Ga7N2P5 (R3m)

The starting structure is that of GaP (F-43m), with 2/7 of the P replaced by N in one ordered arrangement.

The geometry is from PBEsol (VASP, 520 eV cutoff) under symmetry constraints. Values from the machine-learned potential PET-OMat-S follow a separate relaxation.

Computing times, on virtual CPUs of a shared server
Method | k-points | One run
PBEsol (VASP) | 8×8×8 | 3.1 min on 8 CPUs
r2SCAN (VASP) | 8×8×8 | 15 min on 12 CPUs
PET-OMat-S | n/a | under 1 s on 1 CPU
One run is the wall time to compute the 14-atom cell from scratch, at fixed geometry with those k-points, plus any analysis of its bands, orbitals and charges, which differs between methods.

The formation energy's elemental references include orthorhombic P.

The crystal is trigonal, R3m (No. 160, hexagonal axes), with a = 3.671 Å, c = 62.956 Å. Its sites are N 3a (0, 0, 0.0311), 3a (0, 0, 0.3254); P 3a (0, 0, 0.7433), 3a (0, 0, 0.4608), 3a (0, 0, 0.1784), 3a (0, 0, 0.8960), 3a (0, 0, 0.6136); Ga 3a (0, 0, 0.0004), 3a (0, 0, 0.7060), 3a (0, 0, 0.4237), 3a (0, 0, 0.1413), 3a (0, 0, 0.8589), 3a (0, 0, 0.5766), 3a (0, 0, 0.2945).

Method | Formation energy (eV/atom) | Volume per atom (Å³) | Bulk modulus (GPa)
PBEsol | −0.276 | 17.50 | n/a
PET-OMat-S | −0.268 | 18.18 | 85

It has no band gap in PBEsol. The tight-binding model GFN1-xTB disagrees on the volume per atom, giving 19.94 Å³.

At 0 K, PET-OMat-S finds no imaginary vibration in a supercell of 56 atoms.